Relaxed structures: Cd3Tl2Sb3

In Cd3Tl2Sb3, one Cd atom in 12 (3-fold site) was replaced by Al or Ga. All runs used one cell of 32 atoms, in which the atoms and the lattice relaxed.

Cd3Tl2Sb3 (P-1), relaxed in r2SCAN:
{"group": "P-1", "cell": {"a": 4.933, "b": 9.094, "c": 12.034, "alpha": 112.09, "beta": 90.03, "gamma": 105.73}, "sites": [["Cd", "2i", 0.0545, 0.1083, 0.2751], ["Cd", "2i", 0.3658, 0.7327, 0.338], ["Cd", "2i", 0.3922, 0.7874, 0.9285], ["Sb", "2i", 0.0874, 0.1738, 0.5301], ["Sb", "2i", 0.1915, 0.3798, 0.1871], ["Sb", "2i", 0.4671, 0.9338, 0.1857], ["Tl", "2i", 0.1783, 0.3552, 0.8902], ["Tl", "2i", 0.3111, 0.624, 0.6095]]}

Al substituting for Cd (3-fold site) in Cd3Tl2Sb3 (P-1), 1 in 12, relaxed in r2SCAN:
32
Lattice="-8.6965 2.4921 -0.028 -0.002 9.9625 0.0072 -4.0953 -2.4979 -10.9919" pbc="T T T"
Cd -11.356 2.484 -10.229
Cd -11.182 7.454 -10.122
Tl -7.754 2.461 -9.747
Tl -7.714 7.503 -9.719
Sb -5.56 4.966 -9.146
Sb -10.319 0.023 -8.991
Sb -10.324 4.933 -8.963
Sb -5.532 0.006 -8.95
Cd -4.447 7.426 -8.077
Cd -4.441 2.526 -8.025
Cd -7.97 4.966 -7.275
Cd -7.987 0.016 -7.24
Tl -2.59 -0.028 -6.783
Tl -11.194 7.477 -6.764
Sb -7.747 2.498 -5.803
Sb -7.8 7.464 -5.837
Sb -4.973 2.497 -5.157
Sb -5.023 7.444 -5.23
Tl -10.292 9.994 -4.342
Tl -10.143 4.965 -4.235
Cd -4.738 9.921 -3.782
Cd -4.785 5.005 -3.719
Cd -8.359 2.502 -2.988
Cd -8.39 7.463 -3.019
Sb -7.262 4.993 -2.072
Sb -7.388 9.952 -1.962
Sb -2.446 5.131 -1.937
Sb -2.44 9.825 -1.927
Tl -5.14 2.478 -1.263
Tl -5.126 7.478 -1.218
Al -1.357 7.465 -0.9
Cd -1.619 2.51 -0.811

Al substituting for Cd (3-fold site) in Cd3Tl2Sb3 (P-1), 1 in 12, relaxed in PBEsol:
32
Lattice="-8.4777 2.4829 -0.0566 -0.0078 9.9053 0.0116 -4.028 -2.4861 -10.8464" pbc="T T T"
Cd -11.091 2.47 -10.154
Cd -10.96 7.407 -10.065
Tl -7.612 2.444 -9.541
Tl -7.59 7.467 -9.523
Sb -10.028 0.016 -8.987
Sb -10.034 4.907 -8.952
Sb -5.458 4.944 -8.984
Sb -5.411 0.01 -8.759
Cd -4.319 7.379 -7.986
Cd -4.306 2.527 -7.938
Cd -7.817 4.944 -7.153
Cd -7.852 0.014 -7.115
Tl -2.537 -0.026 -6.722
Tl -10.93 7.446 -6.743
Sb -7.664 7.422 -5.757
Sb -7.614 2.487 -5.734
Sb -4.873 7.408 -5.172
Sb -4.829 2.479 -5.111
Tl -10.049 9.93 -4.267
Tl -9.938 4.941 -4.201
Cd -4.635 4.972 -3.732
Cd -4.644 9.869 -3.75
Cd -8.253 7.419 -2.97
Cd -8.212 2.49 -2.946
Sb -7.088 4.968 -2.119
Sb -7.184 9.893 -2.033
Sb -2.464 5.07 -1.825
Sb -2.461 9.803 -1.833
Tl -4.965 2.474 -1.338
Tl -4.969 7.426 -1.288
Al -1.367 7.429 -0.876
Cd -1.541 2.489 -0.746

Ga substituting for Cd (3-fold site) in Cd3Tl2Sb3 (P-1), 1 in 12, relaxed in r2SCAN:
32
Lattice="-8.7165 2.4701 -0.0423 -0.0032 9.8703 0.0096 -4.1222 -2.4768 -11.0868" pbc="T T T"
Cd -11.349 2.447 -10.338
Cd -11.237 7.39 -10.256
Tl -7.758 2.458 -9.858
Tl -7.737 7.414 -9.831
Sb -5.552 4.937 -9.187
Sb -5.537 0.003 -9.054
Sb -10.351 0.008 -9.036
Sb -10.354 4.892 -9.044
Cd -4.451 2.5 -8.076
Cd -4.451 7.379 -8.079
Cd -7.986 4.93 -7.369
Cd -7.985 0.008 -7.346
Tl -2.665 0.024 -6.783
Tl -2.605 4.94 -6.746
Sb -7.779 2.475 -5.878
Sb -7.809 7.397 -5.894
Sb -5.012 2.455 -5.223
Sb -5.036 7.394 -5.238
Tl -10.192 9.886 -4.445
Tl -10.234 4.886 -4.344
Cd -4.815 4.94 -3.757
Cd -4.837 9.843 -3.725
Cd -8.399 2.476 -3.057
Cd -8.432 7.376 -3.081
Sb -7.281 4.939 -2.093
Sb -2.472 5.02 -2.005
Sb -2.47 9.808 -1.979
Sb -7.41 9.854 -2.006
Tl -5.142 2.45 -1.257
Tl -5.125 7.396 -1.223
Ga -1.43 7.406 -0.884
Cd -1.579 2.487 -0.821

Ga substituting for Cd (3-fold site) in Cd3Tl2Sb3 (P-1), 1 in 12, relaxed in PBEsol:
32
Lattice="-8.4886 2.4608 -0.0758 -0.0096 9.8105 0.0168 -4.0575 -2.4672 -10.9626" pbc="T T T"
Cd -11.098 2.434 -10.3
Cd -10.998 7.33 -10.221
Tl -7.624 2.438 -9.681
Tl -7.614 7.375 -9.652
Sb -10.058 0.001 -9.078
Sb -10.055 4.854 -9.059
Sb -5.438 4.912 -9.022
Sb -5.421 0.011 -8.885
Cd -4.306 2.491 -7.996
Cd -4.321 7.34 -8.003
Cd -7.832 4.896 -7.263
Cd -7.856 0.011 -7.244
Tl -2.578 0.013 -6.754
Tl -2.525 4.928 -6.717
Sb -7.641 2.458 -5.818
Sb -7.67 7.353 -5.84
Sb -4.861 2.432 -5.181
Sb -4.881 7.354 -5.192
Tl -9.986 9.819 -4.358
Tl -10.011 4.854 -4.304
Cd -4.668 4.906 -3.772
Cd -4.703 9.784 -3.711
Cd -8.29 7.331 -3.064
Cd -8.243 2.452 -3.031
Sb -7.117 4.91 -2.155
Sb -7.226 9.784 -2.07
Sb -2.482 4.985 -1.893
Sb -2.475 9.77 -1.864
Tl -4.972 2.447 -1.343
Tl -4.981 7.346 -1.298
Cd -1.516 2.478 -0.755
Ga -1.446 7.367 -0.824
